Ti2Co3Ir3 (R-3m)

Ti2Co3Ir3 was modelled from TiCo3 (Pm-3m) by making a 1 + 1 superlattice of Co and Ir (111) planes.

How was it computed?
Structure relaxed by r2SCAN in our DFT code. Relaxed separately: the hybrid HSE06 (our DFT code), PBEsol (our DFT code) and the machine-learned potential SevenNet-l3i5.

Computing times, on virtual CPUs of a shared AMD EPYC server
Method | k-points | One run
r2SCAN (our DFT code) | 9×9×9 | 64 s on 1 CPU
r2SCAN (VASP) | 9×9×9 | not given
PBEsol (our DFT code) | 9×9×9 | 43 s on 1 CPU
r2SCAN+rVV10 (our DFT code) | 9×9×9 | 41 s on 1 CPU
HSE06 (our DFT code) | 9×9×9 | 2 min on 12 CPUs
RPA@PBEsol (VASP) | n/a | not given
SevenNet-l3i5 | n/a | under 1 s on 1 CPU
PBEsol+DMFT (w2dynamics) | 8×8×8 | not given
One run is the wall time to compute the 8-atom cell from scratch, at fixed geometry with those k-points, plus any analysis of its bands, orbitals and charges, which differs between methods. The RPA's time for a cell covers about twenty starts of its program, on the primitive cell and several k-meshes, which count as one run. DMFT's k-points and times are for primitive cells, which can have fewer atoms, and one run covers its bands and all the iterations of its loop.

The properties listed below are for a state with no moment on Co. HSE06 tends to make a metal's bands too wide and its moments too large, so a GGA is often nearer to measurement. The density of states is a broadened average over interpolated bands, and can be 20% or more from the value at the Fermi level itself. A review of the runs doubts the formation energy, density of states and volume per atom from r2SCAN (our DFT code), r2SCAN+rVV10 (our DFT code) and HSE06 (our DFT code), as a missing or small moment may come from starting with too little spin, or none. A review of the runs doubts the formation energy from HSE06 (our DFT code), as the reference from which the result counts may be unsound.

What does the calculation predict?
Property | Method and value
Formation energy (eV/atom) | r2SCAN gives −0.410, HSE06 gives −0.284, PBEsol gives −0.480, SevenNet-l3i5 gives −0.489
Volume per atom (Å³) | r2SCAN gives 12.93, HSE06 gives 12.80, PBEsol gives 12.76, SevenNet-l3i5 gives 13.36
Bulk modulus (GPa) | PBEsol gives 280, SevenNet-l3i5 gives 231
Density of states within 0.4 eV of E_F (states/eV per atom) | r2SCAN gives 0.99, HSE06 gives 0.58, PBEsol gives 1.11
Shear modulus (GPa) | PBEsol gives 150, SevenNet-l3i5 gives 79
Debye temperature from elasticity (K) | PBEsol gives 467, SevenNet-l3i5 gives 345

It has no band gap in r2SCAN, and the states at the Fermi level are mainly Co d and Ir d. It has none in HSE06 either. Dynamical mean-field theory (PBEsol+DMFT in w2dynamics; U = 7.3 eV and J = 0.88 eV on Co d; U = 3.7 eV and J = 0.57 eV on Ti d) describes the paramagnet at 600 K. Such results depend on U and J. The paramagnet is a Fermi liquid. It has a mass enhancement of 1.4 and no large unscreened d moment.

What is known of its stability?
At 0 K, PBEsol finds no imaginary vibration at the zone centre. The RPA's numerical error is about 5 meV per atom in a crystal with a clear gap and 15 in one without (40 in a magnetic metal), or at times three times that, so it doesn't resolve smaller differences. Its formation energies count from magnetic elements whose own energies can be 0.1 to 0.2 eV per atom off. In RPA@PBEsol (VASP), at the r2SCAN geometry and so with some strain energy, this crystal's formation energy from the elements is −0.440 eV/atom.

Where are the atoms?
data_Ti2Co3Ir3
_symmetry_space_group_name_H-M 'R-3m'
_symmetry_Int_Tables_number 166
_cell_length_a 5.305
_cell_length_b 5.305
_cell_length_c 12.732
_cell_angle_alpha 90
_cell_angle_beta 90
_cell_angle_gamma 120
loop_
_atom_site_label
_atom_site_fract_x
_atom_site_fract_y
_atom_site_fract_z
Ti1 0 0 0
Ti2 0 0 0.5
Ir1 0 0.5 0
Co1 0 0.5 0.5